Relaxed structures: SrHOI

In SrHOI, one Sr atom in 8 was replaced by Rb or La. All runs used one cell of 32 atoms, in which the atoms and the lattice relaxed.

SrHOI (C2/m), relaxed in r2SCAN+D3(BJ):
{"group": "C2/m", "cell": {"a": 12.053, "b": 4.386, "c": 7.465, "beta": 108.1}, "sites": [["H", "4i", 0.0772, 0.5, 0.3877], ["I", "4i", 0.1006, 0, 0.8039], ["O", "4i", 0.1589, 0.5, 0.3977], ["Sr", "4i", 0.2005, 0, 0.2809]]}

Rb substituting for Sr in SrHOI (C2/m), 1 in 8, spin-polarized, relaxed in r2SCAN:
32
Lattice="-2.4546 4.3367 7.3656 -2.4546 -4.3367 7.3656 12.4838 0 -0.0824" pbc="T T T"
I 10.667 0 1.248
Rb 1.83 0 1.963
H 6.306 0 2.751
O 7.266 0 2.85
O 8.995 -2.156 4.294
O 8.995 2.156 4.294
H 9.954 -2.164 4.401
H 9.954 2.164 4.401
O 2.777 0 4.697
H 3.736 0 4.793
Sr 1.92 -2.172 5.242
Sr 8.167 0 5.16
Sr 1.92 2.172 5.242
I 5.567 -2.183 5.881
I 5.567 2.183 5.881
I -0.798 0 6.008
I 8.256 0 8.592
I 2.193 -2.083 8.675
I 2.193 2.083 8.675
Sr 5.646 -2.172 9.347
Sr 5.646 2.172 9.347
Sr -0.562 0 9.487
H 3.901 0 10.106
O 4.858 0 10.225
H -2.462 -2.045 10.284
H -2.462 2.045 10.284
O -1.516 -1.962 10.434
O -1.516 1.962 10.434
O 0.38 0 11.794
H 1.335 0 11.925
Sr 5.745 0 12.529
I -3.265 0 13.139

Rb substituting for Sr in SrHOI (C2/m), 1 in 8, spin-polarized, relaxed in PBEsol:
32
Lattice="-2.4651 4.2632 7.3183 -2.4651 -4.2632 7.3183 12.2935 0 -0.1631" pbc="T T T"
I 10.5 0 1.156
Rb 1.803 0 1.922
H 6.146 0 2.66
O 7.117 0 2.777
O 8.851 -2.117 4.205
O 8.851 2.117 4.205
H 9.82 -2.128 4.33
H 9.82 2.128 4.33
O 2.726 0 4.636
H 3.696 0 4.743
Sr 8.005 0 5.069
Sr 1.849 -2.138 5.189
Sr 1.849 2.138 5.189
I 5.435 -2.152 5.808
I 5.435 2.152 5.808
I -0.827 0 5.983
I 8.08 0 8.458
I 2.108 -2.037 8.57
I 2.108 2.037 8.57
Sr 5.503 -2.136 9.23
Sr 5.503 2.136 9.23
Sr -0.616 0 9.405
H 3.733 0 9.966
O 4.701 0 10.106
H -2.544 -2.006 10.19
H -2.544 2.006 10.19
O -1.585 -1.933 10.346
O -1.585 1.933 10.346
O 0.316 0 11.689
H 1.282 0 11.829
Sr 5.577 0 12.39
I -3.301 0 13.053

Rb substituting for Sr in SrHOI (C2/m), 1 in 8, spin-polarized, relaxed in r2SCAN+D3(BJ):
32
Lattice="-2.3977 4.3181 7.2723 -2.3977 -4.3181 7.2723 12.3411 0 -0.0325" pbc="T T T"
I 10.542 0 1.31
Rb 1.797 0 1.936
H 6.195 0 2.827
O 7.159 0 2.876
H 9.904 -2.155 4.33
O 8.941 -2.148 4.271
O 8.941 2.148 4.271
H 9.904 2.155 4.33
O 2.813 0 4.631
H 3.774 0 4.689
Sr 8.139 0 5.15
Sr 1.954 -2.163 5.19
Sr 1.954 2.163 5.19
I 5.531 -2.181 5.829
I 5.531 2.181 5.829
I -0.745 0 5.907
I 8.187 0 8.548
I 2.177 -2.073 8.601
I 2.177 2.073 8.601
Sr 5.575 -2.162 9.263
Sr 5.575 2.162 9.263
Sr -0.577 0 9.351
H 3.848 0 10.092
H -2.431 -2.09 10.181
O 4.81 0 10.159
H -2.431 2.09 10.181
O -1.488 -1.967 10.317
O -1.488 1.967 10.317
O 0.442 0 11.623
H 1.4 0 11.726
Sr 5.773 0 12.432
I -3.154 0 12.973

La substituting for Sr in SrHOI (C2/m), 1 in 8, spin-polarized, relaxed in r2SCAN (doubtful):
32
Lattice="-2.3245 4.4225 7.0926 -2.3245 -4.4225 7.0926 12.194 0 0.0441" pbc="T T T"
I 10.575 0 1.487
La 1.877 0 1.895
H 6.181 0 2.742
O 7.141 0 2.833
O 2.696 0 4.273
O 8.803 -2.203 4.352
H 9.764 -2.227 4.433
H 3.657 0 4.354
O 8.803 2.203 4.352
H 9.764 2.227 4.433
Sr 1.918 -2.227 5.138
Sr 8.031 0 5.145
Sr 1.918 2.227 5.138
I 5.412 -2.208 5.745
I -0.652 0 5.716
I 5.412 2.208 5.745
I 8.218 0 8.524
I 2.126 -2.174 8.558
I 2.126 2.174 8.558
Sr 5.602 -2.207 9.138
Sr -0.482 0 9.083
Sr 5.602 2.207 9.138
H -2.193 -2.266 9.795
O -1.228 -2.233 9.838
O -1.228 2.233 9.838
H -2.193 2.266 9.795
H 3.869 0 9.866
O 4.832 0 9.945
O 0.372 0 11.406
H 1.334 0 11.479
Sr 5.717 0 12.255
I -3.057 0 12.668

La substituting for Sr in SrHOI (C2/m), 1 in 8, spin-polarized, relaxed in PBEsol:
32
Lattice="-2.3722 4.3298 7.1078 -2.3722 -4.3298 7.1078 11.9564 0 -0.1156" pbc="T T T"
I 10.368 0 1.297
La 1.79 0 1.895
H 5.991 0 2.606
O 6.961 0 2.733
O 8.619 -2.162 4.219
O 2.626 0 4.175
O 8.619 2.162 4.219
H 9.591 -2.168 4.339
H 3.597 0 4.308
H 9.591 2.168 4.339
Sr 7.818 0 5.035
Sr 1.821 -2.175 5.107
Sr 1.821 2.175 5.107
I 5.237 -2.161 5.674
I -0.705 0 5.698
I 5.237 2.161 5.674
I 7.959 0 8.404
I 1.936 -2.161 8.478
I 1.936 2.161 8.478
Sr 5.391 -2.16 9.042
Sr 5.391 2.16 9.042
Sr -0.625 0 9.06
H 3.605 0 9.749
H -2.376 -2.201 9.788
H -2.376 2.201 9.788
O -1.401 -2.227 9.89
O 4.578 0 9.851
O -1.401 2.227 9.89
O 0.229 0 11.358
H 1.204 0 11.449
Sr 5.451 0 12.144
I -3.093 0 12.764

La substituting for Sr in SrHOI (C2/m), 1 in 8, spin-polarized, relaxed in r2SCAN+D3(BJ):
32
Lattice="-2.2739 4.3986 7.007 -2.2739 -4.3986 7.007 12.0921 0 0.0972" pbc="T T T"
I 10.493 0 1.526
La 1.891 0 1.862
H 6.11 0 2.762
O 7.071 0 2.84
O 2.711 0 4.229
O 8.77 -2.19 4.335
H 3.673 0 4.305
O 8.77 2.19 4.335
H 9.731 -2.218 4.406
H 9.731 2.218 4.406
Sr 1.943 -2.22 5.111
Sr 8.002 0 5.132
Sr 1.943 2.22 5.111
I -0.62 0 5.639
I 5.396 -2.197 5.697
I 5.396 2.197 5.697
I 2.143 -2.14 8.497
I 8.179 0 8.48
I 2.143 2.14 8.497
Sr -0.482 0 8.987
Sr 5.58 -2.195 9.057
Sr 5.58 2.195 9.057
H -2.161 -2.281 9.71
O -1.196 -2.238 9.74
O -1.196 2.238 9.74
H -2.161 2.281 9.71
H 3.852 0 9.801
O 4.815 0 9.867
O 0.437 0 11.274
H 1.401 0 11.316
Sr 5.735 0 12.157
I -2.972 0 12.494

La substituting for Sr in SrHOI (C2/m), 1 in 8, spin-polarized, relaxed in HSE06:
32
Lattice="-2.4368 4.4145 7.197 -2.4368 -4.4145 7.197 12.2668 0 -0.1244" pbc="T T T"
I 10.635 0 1.349
La 1.877 0 1.907
H 6.221 0 2.609
O 7.174 0 2.746
O 8.762 -2.199 4.318
O 2.61 0 4.338
O 8.762 2.199 4.318
H 9.716 -2.208 4.446
H 3.567 0 4.432
H 9.716 2.208 4.446
Sr 1.798 -2.212 5.122
Sr 7.949 0 5.094
Sr 1.798 2.212 5.122
I 5.352 -2.213 5.77
I -0.763 0 5.806
I 5.352 2.213 5.77
I 2.034 -2.218 8.544
I 8.164 0 8.483
I 2.034 2.218 8.544
Sr 5.558 -2.205 9.174
Sr -0.508 0 9.165
Sr 5.558 2.205 9.174
H -2.287 -2.225 9.791
H 3.795 0 9.841
H -2.287 2.225 9.791
O -1.328 -2.204 9.892
O -1.328 2.204 9.892
O 4.75 0 9.962
O 0.189 0 11.541
H 1.139 0 11.696
Sr 5.541 0 12.309
I -3.261 0 12.919
